Relaxed structures: Li16Nb2N8O

One point defect at a time was put into Li16Nb2N8O: Li vacancy (next to 5 Li and 4 N); O interstitial; Cu interstitial. The perfect cell has 27 atoms. Its lattice was held, and the atoms relaxed.

A neutral Li vacancy (next to 5 Li and 4 N) in Li16Nb2N8O (R-3), 27-atom cell, spin-polarized, relaxed in PBE (Quantum ESPRESSO):
26
Lattice="5.9761 0 0 -2.9881 -5.1755 0 0 3.4503 -8.4851" pbc="T T T"
N -0.04 -0.033 -8.309
Li 3.824 0.03 -7.972
Li 1.094 -1.934 -7.871
Li 1.107 1.847 -7.852
Li 2.99 -1.636 -6.481
Li 3.015 1.707 -6.376
Nb -0.035 -0.031 -6.348
N 0.916 1.593 -5.814
N 0.933 -1.622 -5.696
N 4.089 0.024 -5.688
Li 2.069 -3.167 -4.82
Li -1.282 -2.059 -4.75
Li 2.127 0.11 -4.748
Li 0.774 -1.605 -3.587
Li 4.204 0.138 -3.595
N 1.926 -3.311 -2.745
N -1.064 -1.643 -2.735
N 2.137 -0.193 -2.715
Li -0.191 -3.493 -2.263
Nb 3.036 -1.795 -2.133
Li 0.133 0.166 -2.096
Li -0.713 -1.704 -0.677
Li 1.786 -3.622 -0.643
Li 1.98 0.092 -0.59
N 2.996 -1.741 -0.173
O -2.971 -5.158 -0.017

A neutral Cu interstitial in Li16Nb2N8O (R-3), 27-atom cell, relaxed in PBE (Quantum ESPRESSO):
28
Lattice="5.9761 0 0 -2.9881 -5.1755 0 0 3.4503 -8.4851" pbc="T T T"
O 5.818 3.356 -8.473
N -0.137 -0.123 -8.283
Li 3.794 -0.108 -7.897
Li 3.822 3.181 -7.937
Li 0.974 1.789 -7.818
Li 2.809 -1.807 -6.585
Li 2.916 1.551 -6.451
Nb -0.099 -0.15 -6.295
N 0.825 -1.823 -5.827
N 3.974 -0.146 -5.755
N 0.883 1.471 -5.717
Li -1.398 -2.015 -4.959
Li 1.984 -3.17 -4.89
Li 2.152 -0.368 -4.918
Li -0.036 -3.496 -3.897
Li 4.282 -0.135 -3.696
Li 0.744 1.14 -3.592
Cu 0.552 -1.242 -3.243
N 2.179 -0.151 -2.879
N 1.861 -3.505 -2.797
N -1.183 -2.014 -2.824
Nb 2.888 -1.921 -2.179
Li -0.031 -3.593 -1.841
Li 5.413 0.057 -1.783
Li 1.723 -0.007 -0.739
Li -0.943 -1.894 -0.574
Li 1.774 -3.562 -0.359
N 2.856 -1.86 -0.216
